Hexagonal ScIr6AsP3 from first principles

This crystal was built from ScRh6AsP3 (P-6; itself made from ScRh6P4 by substitution) by replacing Rh by Ir.

We optimised the atoms and lattice with plane-wave PBE in Quantum ESPRESSO, keeping the symmetry. For comparison we relaxed it with the machine-learned potential MACE-MPA-0.

Computing times, on virtual CPUs of a shared server
Method | k-points | One run
PBE (Quantum ESPRESSO) | 5×5×8 | 2.2 min on 8 CPUs
SCAN (VASP) | 5×5×8 | not given
MACE-MPA-0 | n/a | under 1 s on 1 CPU
One run is the wall time to compute the 11-atom cell from scratch, at fixed geometry with those k-points, plus any analysis of its bands, orbitals and charges, which differs between methods.

The density of states is a broadened average over interpolated bands, and can be 20% or more from the value at the Fermi level itself. The formation energy's elemental references include orthorhombic P.

Property | PBE | MACE-MPA-0
Formation energy (eV/atom) | −0.523 | −0.515
Volume per atom (Å³) | 15.24 | 15.06
Density of states within 0.4 eV of E_F (states/eV per atom) | 0.43 | n/a

It has no band gap in PBE, and the states at the Fermi level are mainly Ir d.

At 0 K, MACE-MPA-0 finds it unstable against strain.

The crystal is hexagonal (P-6). Its primitive cell in extended XYZ format, in Å:
11
Lattice="7.0909 0 0 -3.5454 6.1409 0 0 0 3.8511" pbc="T T T"
P 0.17 2.192 1.926
P -1.732 4.898 1.926
P 1.563 5.192 1.926
Sc 0 0 0
As 3.545 2.047 0
Ir 0.385 5.687 0
Ir 1.187 2.964 0
Ir -1.572 3.631 0
Ir 3.304 3.818 1.926
Ir 5.2 1.371 1.926
Ir 2.133 0.953 1.926